Relaxed structures: Sr2Ag3AlSn4

In Sr2Ag3AlSn4, one Sr atom in 6 was replaced by K or Eu. All runs used one cell of 30 atoms, in which the atoms and the lattice relaxed.

Sr2Ag3AlSn4 (C222), relaxed in PBEsol:
{"group": "C222", "cell": {"a": 6.336, "b": 6.354, "c": 12.177}, "sites": [["Ag", "2a", 0, 0, 0], ["Ag", "4k", 0.25, 0.25, 0.3567], ["Al", "2b", 0, 0.5, 0], ["Sn", "2c", 0, 0.5, 0.5], ["Sn", "2d", 0, 0, 0.5], ["Sn", "4k", 0.25, 0.25, 0.1362], ["Sr", "4k", 0.25, 0.25, 0.7514]]}

K substituting for Sr in Sr2Ag3AlSn4 (C222), 1 in 6, relaxed in PBEsol:
30
Lattice="4.4831 4.5009 0 -8.9427 4.4774 0 0 0 12.2318" pbc="T T T"
Al -2.231 2.244 0.007
Al 2.239 2.249 0.007
Sn -6.709 4.471 1.663
Sn -2.226 4.5 1.663
Sn 2.245 4.497 1.653
Sr -4.452 2.23 3.036
Sr -4.483 6.741 3.036
K 0.004 2.247 3.071
Ag -6.675 4.444 4.362
Ag -2.26 4.527 4.362
Ag 2.245 4.497 4.36
Sn -2.237 2.249 6.107
Sn -4.467 4.485 6.144
Sn 0.005 4.501 6.116
Sn -6.697 6.721 6.107
Sn -2.226 6.736 6.142
Sn -4.456 8.971 6.116
Ag 0.004 2.247 7.866
Ag -4.478 6.74 7.877
Ag 0.026 6.732 7.877
Sr -6.712 4.48 9.196
Sr -2.223 4.49 9.196
Sr 2.245 4.497 9.191
Sn 0.004 2.247 10.562
Sn -4.467 2.251 10.56
Sn -4.468 6.72 10.56
Ag -4.467 4.485 12.23
Ag 0 4.505 12.206
Al -2.226 6.736 12.23
Ag -4.452 8.966 12.206

Eu substituting for Sr in Sr2Ag3AlSn4 (C222), 1 in 6, spin-polarized, relaxed in PBEsol:
30
Lattice="4.4846 4.4855 0 -8.9489 4.4652 0 0 0 12.1552" pbc="T T T"
Al -2.226 2.219 0.006
Al 2.233 2.26 0.006
Ag -4.471 4.472 0.017
Ag 0.033 4.476 0.003
Ag 4.458 4.488 0.003
Al -2.229 6.715 0.007
Sn -6.732 4.487 1.657
Sn -2.21 4.457 1.657
Sn 2.246 4.482 1.687
Sr -4.482 2.242 3.02
Eu 0.003 2.239 2.99
Sr -4.461 6.702 3.02
Ag -6.728 4.483 4.331
Ag -2.214 4.461 4.331
Ag 2.246 4.482 4.344
Sn -0.001 0.005 6.073
Sn -2.228 2.236 6.07
Sn 2.235 2.243 6.07
Sn -4.471 4.472 6.065
Sn 0.008 4.473 6.073
Sn -2.229 6.715 6.07
Ag -4.473 2.235 7.819
Ag 0.003 2.239 7.821
Ag -4.469 6.709 7.819
Sr -6.71 4.466 9.132
Sr -2.232 4.478 9.132
Sr 2.246 4.482 9.129
Sn -4.472 2.235 10.506
Sn 0.003 2.239 10.497
Sn -4.47 6.709 10.506
